Relaxed structures: C6H17AsN2O5

In C6H17AsN2O5, every As atom was replaced by P, Sb or Bi. Each began in the structure of C6H17AsN2O5, and the atoms and the lattice relaxed within its symmetry.

C6H17PN2O5 (P-1), relaxed in r2SCAN+D3(BJ) (our DFT code):
{"group": "P-1", "cell": {"a": 6.736, "b": 8.722, "c": 9.155, "alpha": 91.53, "beta": 104.29, "gamma": 111.73}, "sites": [["C", "2i", 0.0149, 0.1349, 0.346], ["C", "2i", 0.0303, 0.605, 0.6635], ["C", "2i", 0.0806, 0.9006, 0.8282], ["C", "2i", 0.0935, 0.6252, 0.8383], ["C", "2i", 0.2496, 0.3373, 0.1615], ["C", "2i", 0.319, 0.3856, 0.335], ["H", "2i", 0.0221, 0.5069, 0.88], ["H", "2i", 0.0224, 0.9856, 0.8765], ["H", "2i", 0.0497, 0.764, 0.0114], ["H", "2i", 0.051, 0.5265, 0.381], ["H", "2i", 0.1124, 0.2756, 0.7386], ["H", "2i", 0.1182, 0.9162, 0.5997], ["H", "2i", 0.1369, 0.0798, 0.3838], ["H", "2i", 0.1763, 0.6612, 0.6225], ["H", "2i", 0.205, 0.3278, 0.5954], ["H", "2i", 0.2614, 0.9495, 0.8637], ["H", "2i", 0.2719, 0.6802, 0.8908], ["H", "2i", 0.3048, 0.4451, 0.1022], ["H", "2i", 0.3085, 0.2444, 0.1288], ["H", "2i", 0.3848, 0.5201, 0.3636], ["H", "2i", 0.4219, 0.2564, 0.7683], ["H", "2i", 0.4448, 0.3398, 0.3902], ["H", "2i", 0.4701, 0.8951, 0.595], ["N", "2i", 0.0014, 0.2605, 0.1095], ["N", "2i", 0.1257, 0.3152, 0.3956], ["O", "2i", 0.1061, 0.806, 0.1878], ["O", "2i", 0.2501, 0.3285, 0.7078], ["O", "2i", 0.376, 0.7971, 0.4358], ["O", "2i", 0.4528, 0.7791, 0.1777], ["O", "2i", 0.4697, 0.0491, 0.2955], ["P", "2i", 0.3455, 0.8535, 0.2808]]}

C6H17SbN2O5 (P-1), relaxed in rVV10 (our DFT code):
{"group": "P-1", "cell": {"a": 7.027, "b": 9.115, "c": 9.208, "alpha": 91.11, "beta": 100.9, "gamma": 111.31}, "sites": [["C", "2i", 0.0092, 0.6023, 0.6559], ["C", "2i", 0.0367, 0.8876, 0.8084], ["C", "2i", 0.0431, 0.1497, 0.3623], ["C", "2i", 0.0666, 0.627, 0.8281], ["C", "2i", 0.2704, 0.3456, 0.1659], ["C", "2i", 0.3293, 0.39, 0.3367], ["H", "2i", 0.0065, 0.5155, 0.8782], ["H", "2i", 0.0133, 0.7592, 0.9964], ["H", "2i", 0.0266, 0.0327, 0.1452], ["H", "2i", 0.0642, 0.5241, 0.3819], ["H", "2i", 0.0871, 0.8981, 0.5804], ["H", "2i", 0.1199, 0.2988, 0.7511], ["H", "2i", 0.148, 0.6542, 0.6083], ["H", "2i", 0.1606, 0.0987, 0.4029], ["H", "2i", 0.2076, 0.9379, 0.8397], ["H", "2i", 0.2161, 0.3471, 0.6059], ["H", "2i", 0.2351, 0.684, 0.8726], ["H", "2i", 0.3177, 0.4496, 0.1035], ["H", "2i", 0.3354, 0.2609, 0.1321], ["H", "2i", 0.3912, 0.5186, 0.3633], ["H", "2i", 0.4122, 0.2821, 0.8], ["H", "2i", 0.4473, 0.3447, 0.3896], ["H", "2i", 0.453, 0.8732, 0.6195], ["N", "2i", 0.0354, 0.2663, 0.1225], ["N", "2i", 0.1421, 0.3231, 0.4033], ["O", "2i", 0.0812, 0.7992, 0.1679], ["O", "2i", 0.2527, 0.3566, 0.7176], ["O", "2i", 0.3897, 0.7796, 0.4619], ["O", "2i", 0.4822, 0.7584, 0.1388], ["O", "2i", 0.4938, 0.9225, 0.7275], ["Sb", "2i", 0.3595, 0.8495, 0.2713]]}

C6H17SbN2O5 (P-1), relaxed in r2SCAN+D3(BJ) (our DFT code):
{"group": "P-1", "cell": {"a": 6.939, "b": 9.105, "c": 9.133, "alpha": 91.78, "beta": 100.82, "gamma": 111.14}, "sites": [["C", "2i", 0.0092, 0.6017, 0.657], ["C", "2i", 0.0337, 0.884, 0.8123], ["C", "2i", 0.0464, 0.1537, 0.3589], ["C", "2i", 0.0666, 0.6267, 0.8295], ["C", "2i", 0.2716, 0.3479, 0.1636], ["C", "2i", 0.3309, 0.3928, 0.335], ["H", "2i", 0.0073, 0.5158, 0.8786], ["H", "2i", 0.0132, 0.7574, 0], ["H", "2i", 0.0314, 0.0376, 0.1407], ["H", "2i", 0.0632, 0.5241, 0.3815], ["H", "2i", 0.0846, 0.8945, 0.5844], ["H", "2i", 0.1174, 0.2984, 0.7491], ["H", "2i", 0.149, 0.6541, 0.6103], ["H", "2i", 0.1654, 0.1038, 0.399], ["H", "2i", 0.2055, 0.9355, 0.8442], ["H", "2i", 0.215, 0.3472, 0.6052], ["H", "2i", 0.236, 0.6838, 0.8745], ["H", "2i", 0.3185, 0.4509, 0.1018], ["H", "2i", 0.3379, 0.2641, 0.1291], ["H", "2i", 0.3919, 0.5207, 0.3624], ["H", "2i", 0.4078, 0.2804, 0.796], ["H", "2i", 0.4507, 0.3487, 0.3873], ["H", "2i", 0.4556, 0.8742, 0.6176], ["N", "2i", 0.0366, 0.2684, 0.1197], ["N", "2i", 0.1439, 0.3256, 0.4012], ["O", "2i", 0.0841, 0.7962, 0.1691], ["O", "2i", 0.2502, 0.3555, 0.7164], ["O", "2i", 0.3928, 0.7849, 0.4614], ["O", "2i", 0.4893, 0.7625, 0.1441], ["O", "2i", 0.4975, 0.9253, 0.7256], ["Sb", "2i", 0.362, 0.8509, 0.2724]]}

C6H17BiN2O5 (P-1), relaxed in rVV10 (our DFT code):
{"group": "P-1", "cell": {"a": 7.056, "b": 9.124, "c": 9.262, "alpha": 91.94, "beta": 110.9, "gamma": 99.35}, "sites": [["Bi", "2i", 0.3749, 0.2698, 0.8484], ["C", "2i", 0.0026, 0.6543, 0.6057], ["C", "2i", 0.0118, 0.8106, 0.8834], ["C", "2i", 0.0615, 0.361, 0.1547], ["C", "2i", 0.0621, 0.827, 0.633], ["C", "2i", 0.2788, 0.1591, 0.3528], ["C", "2i", 0.3361, 0.3312, 0.3942], ["H", "2i", 0.0029, 0.9994, 0.7581], ["H", "2i", 0.0116, 0.8793, 0.524], ["H", "2i", 0.062, 0.1422, 0.0449], ["H", "2i", 0.0656, 0.3822, 0.5189], ["H", "2i", 0.0692, 0.5815, 0.8941], ["H", "2i", 0.1149, 0.7485, 0.3063], ["H", "2i", 0.1386, 0.6031, 0.6576], ["H", "2i", 0.1798, 0.8419, 0.9405], ["H", "2i", 0.1806, 0.4022, 0.1077], ["H", "2i", 0.2215, 0.6063, 0.3542], ["H", "2i", 0.2281, 0.867, 0.6945], ["H", "2i", 0.318, 0.0978, 0.4562], ["H", "2i", 0.3506, 0.1203, 0.2749], ["H", "2i", 0.394, 0.3603, 0.5201], ["H", "2i", 0.405, 0.8132, 0.2942], ["H", "2i", 0.4444, 0.6337, 0.8673], ["H", "2i", 0.4552, 0.3809, 0.3509], ["N", "2i", 0.0478, 0.1198, 0.268], ["N", "2i", 0.1524, 0.4017, 0.3252], ["O", "2i", 0.0804, 0.1702, 0.799], ["O", "2i", 0.2487, 0.7184, 0.3681], ["O", "2i", 0.4199, 0.4734, 0.7798], ["O", "2i", 0.4682, 0.7409, 0.9148], ["O", "2i", 0.4976, 0.1217, 0.7471]]}

C6H17BiN2O5 (P-1), relaxed in r2SCAN+D3(BJ) (our DFT code):
{"group": "P-1", "cell": {"a": 6.973, "b": 9.115, "c": 9.225, "alpha": 92.37, "beta": 110.94, "gamma": 99.77}, "sites": [["Bi", "2i", 0.373, 0.2709, 0.8498], ["C", "2i", 0.0044, 0.6558, 0.6048], ["C", "2i", 0.0131, 0.8137, 0.8808], ["C", "2i", 0.0611, 0.3577, 0.1575], ["C", "2i", 0.0654, 0.828, 0.6329], ["C", "2i", 0.2771, 0.1594, 0.355], ["C", "2i", 0.3359, 0.3312, 0.3966], ["H", "2i", 0.0056, 0.0008, 0.7563], ["H", "2i", 0.0162, 0.8791, 0.5242], ["H", "2i", 0.0623, 0.1392, 0.0486], ["H", "2i", 0.0642, 0.3812, 0.5198], ["H", "2i", 0.0703, 0.586, 0.8919], ["H", "2i", 0.1158, 0.747, 0.3056], ["H", "2i", 0.1412, 0.6058, 0.6567], ["H", "2i", 0.1815, 0.3988, 0.1113], ["H", "2i", 0.1824, 0.8461, 0.9389], ["H", "2i", 0.2202, 0.6058, 0.3532], ["H", "2i", 0.2326, 0.8683, 0.6955], ["H", "2i", 0.316, 0.0994, 0.4581], ["H", "2i", 0.3496, 0.1206, 0.2777], ["H", "2i", 0.3941, 0.3614, 0.5224], ["H", "2i", 0.4037, 0.8081, 0.2894], ["H", "2i", 0.4497, 0.6313, 0.8687], ["H", "2i", 0.4561, 0.3803, 0.3536], ["N", "2i", 0.0456, 0.1189, 0.2697], ["N", "2i", 0.1517, 0.3998, 0.3272], ["O", "2i", 0.0797, 0.1688, 0.7942], ["O", "2i", 0.249, 0.7167, 0.3652], ["O", "2i", 0.4205, 0.4715, 0.785], ["O", "2i", 0.4771, 0.7383, 0.9167], ["O", "2i", 0.499, 0.8718, 0.2462]]}

C6H17SbN2O5 (P-1), held on the lattice of C6H17AsN2O5, relaxed in HSE06+D3 (VASP):
{"group": "P-1", "cell": {"a": 6.871, "b": 8.967, "c": 9.143, "alpha": 91.28, "beta": 102.87, "gamma": 111.57}, "sites": [["C", "2i", 0.0119, 0.6044, 0.6574], ["C", "2i", 0.038, 0.8878, 0.8158], ["C", "2i", 0.0448, 0.1486, 0.3568], ["C", "2i", 0.0755, 0.6296, 0.8307], ["C", "2i", 0.2684, 0.3505, 0.1666], ["C", "2i", 0.3317, 0.3943, 0.3386], ["H", "2i", 0.0192, 0.516, 0.8785], ["H", "2i", 0.0197, 0.7572, 0.0017], ["H", "2i", 0.0292, 0.0349, 0.138], ["H", "2i", 0.0634, 0.5236, 0.3828], ["H", "2i", 0.0877, 0.9029, 0.5892], ["H", "2i", 0.1165, 0.2977, 0.7494], ["H", "2i", 0.1529, 0.6574, 0.6123], ["H", "2i", 0.166, 0.0983, 0.399], ["H", "2i", 0.2133, 0.9436, 0.8517], ["H", "2i", 0.214, 0.3438, 0.6044], ["H", "2i", 0.2488, 0.6899, 0.8773], ["H", "2i", 0.3148, 0.4562, 0.1061], ["H", "2i", 0.337, 0.2677, 0.1321], ["H", "2i", 0.3922, 0.5241, 0.368], ["H", "2i", 0.4033, 0.2783, 0.7968], ["H", "2i", 0.4563, 0.352, 0.3921], ["H", "2i", 0.4577, 0.8679, 0.6166], ["N", "2i", 0.0299, 0.2675, 0.1195], ["N", "2i", 0.144, 0.3227, 0.4017], ["O", "2i", 0.0787, 0.7921, 0.1689], ["O", "2i", 0.2506, 0.3528, 0.7165], ["O", "2i", 0.4052, 0.7862, 0.4611], ["O", "2i", 0.4927, 0.7686, 0.1429], ["O", "2i", 0.4968, 0.919, 0.7257], ["Sb", "2i", 0.3663, 0.8532, 0.2715]]}

C6H17SbN2O5 (P-1), held on the lattice of C6H17AsN2O5, relaxed in rVV10 (our DFT code):
{"group": "P-1", "cell": {"a": 6.893, "b": 8.916, "c": 9.273, "alpha": 90.87, "beta": 103.03, "gamma": 111.9}, "sites": [["C", "2i", 0.0146, 0.6019, 0.657], ["C", "2i", 0.0391, 0.1445, 0.3575], ["C", "2i", 0.0435, 0.8914, 0.8144], ["C", "2i", 0.0781, 0.6263, 0.8295], ["C", "2i", 0.2703, 0.3526, 0.1695], ["C", "2i", 0.3328, 0.3957, 0.3404], ["H", "2i", 0.0186, 0.5107, 0.8769], ["H", "2i", 0.02, 0.7561, 0.9983], ["H", "2i", 0.0232, 0.0303, 0.1398], ["H", "2i", 0.0633, 0.5277, 0.3833], ["H", "2i", 0.0949, 0.9075, 0.5892], ["H", "2i", 0.122, 0.3032, 0.7494], ["H", "2i", 0.1566, 0.6562, 0.6126], ["H", "2i", 0.1607, 0.0935, 0.3997], ["H", "2i", 0.2164, 0.3472, 0.6039], ["H", "2i", 0.22, 0.9464, 0.8504], ["H", "2i", 0.2524, 0.6877, 0.8766], ["H", "2i", 0.3174, 0.4603, 0.1095], ["H", "2i", 0.3372, 0.2675, 0.1361], ["H", "2i", 0.3944, 0.5272, 0.3696], ["H", "2i", 0.4089, 0.28, 0.8008], ["H", "2i", 0.4548, 0.8632, 0.6193], ["H", "2i", 0.4562, 0.3514, 0.3943], ["N", "2i", 0.028, 0.2684, 0.1213], ["N", "2i", 0.1416, 0.3225, 0.4031], ["O", "2i", 0.0728, 0.7948, 0.1678], ["O", "2i", 0.2571, 0.3611, 0.7163], ["O", "2i", 0.4055, 0.7822, 0.4599], ["O", "2i", 0.4879, 0.7677, 0.1373], ["O", "2i", 0.4929, 0.9113, 0.7283], ["Sb", "2i", 0.3643, 0.8542, 0.2708]]}

C6H17SbN2O5 (P-1), held on the lattice of C6H17AsN2O5, relaxed in r2SCAN+D3(BJ) (our DFT code):
{"group": "P-1", "cell": {"a": 6.827, "b": 8.871, "c": 9.196, "alpha": 91.37, "beta": 103.09, "gamma": 111.71}, "sites": [["C", "2i", 0.0129, 0.6006, 0.6578], ["C", "2i", 0.0411, 0.8885, 0.8171], ["C", "2i", 0.0437, 0.1482, 0.3552], ["C", "2i", 0.0777, 0.6256, 0.8308], ["C", "2i", 0.27, 0.3542, 0.1666], ["C", "2i", 0.3349, 0.3985, 0.3384], ["H", "2i", 0.0201, 0.5105, 0.8779], ["H", "2i", 0.0208, 0.7551, 0.0014], ["H", "2i", 0.0266, 0.0338, 0.1366], ["H", "2i", 0.064, 0.529, 0.383], ["H", "2i", 0.09, 0.9038, 0.5913], ["H", "2i", 0.1186, 0.3013, 0.747], ["H", "2i", 0.1548, 0.655, 0.6133], ["H", "2i", 0.1664, 0.0978, 0.3971], ["H", "2i", 0.2159, 0.3473, 0.6034], ["H", "2i", 0.218, 0.9445, 0.8533], ["H", "2i", 0.2525, 0.6873, 0.8777], ["H", "2i", 0.3162, 0.4613, 0.1068], ["H", "2i", 0.3377, 0.2698, 0.1322], ["H", "2i", 0.3963, 0.5298, 0.3685], ["H", "2i", 0.4052, 0.2789, 0.7974], ["H", "2i", 0.4563, 0.8641, 0.618], ["H", "2i", 0.4599, 0.3553, 0.3917], ["N", "2i", 0.0282, 0.2698, 0.1191], ["N", "2i", 0.1449, 0.3253, 0.4013], ["O", "2i", 0.0767, 0.7926, 0.1692], ["O", "2i", 0.2538, 0.3589, 0.7153], ["O", "2i", 0.4102, 0.7873, 0.46], ["O", "2i", 0.4926, 0.7698, 0.1421], ["O", "2i", 0.4942, 0.9139, 0.727], ["Sb", "2i", 0.367, 0.8554, 0.2719]]}
